Relaxed structures: YAl2Si2

Films of YAl2Si2 with (11-20) faces were cut to different thicknesses. Each has the bulk's composition, and bare surfaces. The in-plane lattice was held at the bulk's, and all atoms relaxed.

The (11-20) surface of YAl2Si2 (P-3m1), 4.2 Å film, relaxed in PBEsol:
10
Lattice="6.4941 0 0 0 7.2335 0 0 0 15.0882" pbc="T T F"
Si 4.798 1.338 6.315
Si 1.696 5.896 6.315
Al 2.371 1.061 6.691
Al 4.123 6.172 6.691
Y 0 3.617 6.9
Y 0 0 8.188
Al 4.123 2.556 8.397
Al 2.371 4.678 8.397
Si 1.696 2.279 8.773
Si 4.798 4.954 8.773

The (11-20) surface of YAl2Si2 (P-3m1), 6.3 Å film, relaxed in PBEsol:
15
Lattice="6.4941 0 0 0 7.2335 0 0 0 17.1763" pbc="T T F"
Si 4.831 1.303 6.342
Si 1.663 5.93 6.342
Al 2.367 1.081 6.641
Y 0 3.617 6.639
Al 4.127 6.152 6.641
Y 0 0 8.588
Al 4.24 2.297 8.588
Si 1.657 2.441 8.588
Si 4.837 4.792 8.588
Al 2.254 4.936 8.588
Al 2.367 1.081 10.536
Y 0 3.617 10.537
Al 4.127 6.152 10.536
Si 4.831 1.303 10.834
Si 1.663 5.93 10.834

The (11-20) surface of YAl2Si2 (P-3m1), 8.4 Å film, relaxed in PBEsol:
20
Lattice="6.4941 0 0 0 7.2335 0 0 0 19.2645" pbc="T T F"
Si 4.802 1.33 6.338
Si 1.692 5.904 6.338
Al 2.353 1.066 6.646
Al 4.141 6.167 6.646
Y 0 3.617 6.734
Y 0 0 8.497
Al 4.194 2.381 8.526
Al 2.3 4.853 8.526
Si 1.651 2.426 8.648
Si 4.843 4.808 8.648
Si 4.843 1.191 10.617
Si 1.651 6.043 10.617
Al 2.3 1.236 10.739
Al 4.194 5.998 10.739
Y 0 3.617 10.768
Y 0 0 12.53
Al 4.141 2.55 12.618
Al 2.353 4.683 12.618
Si 1.692 2.287 12.927
Si 4.802 4.947 12.927

The (11-20) surface of YAl2Si2 (P-3m1), 10.4 Å film, relaxed in PBEsol:
25
Lattice="6.4941 0 0 0 7.2335 0 0 0 21.3526" pbc="T T F"
Si 4.825 1.32 6.333
Si 1.669 5.914 6.333
Al 2.363 1.067 6.658
Y 0 3.617 6.713
Al 4.131 6.166 6.658
Y 0 0 8.534
Al 4.21 2.353 8.533
Al 2.284 4.881 8.533
Si 1.671 2.429 8.619
Si 4.823 4.805 8.619
Al 2.312 1.2 10.676
Si 4.847 1.194 10.676
Y 0 3.617 10.676
Si 1.648 6.04 10.676
Al 4.182 6.034 10.676
Si 1.671 2.429 12.733
Si 4.823 4.805 12.733
Y 0 0 12.818
Al 4.21 2.353 12.819
Al 2.284 4.881 12.819
Y 0 3.617 14.64
Al 2.363 1.067 14.694
Al 4.131 6.166 14.694
Si 4.825 1.32 15.02
Si 1.669 5.914 15.02
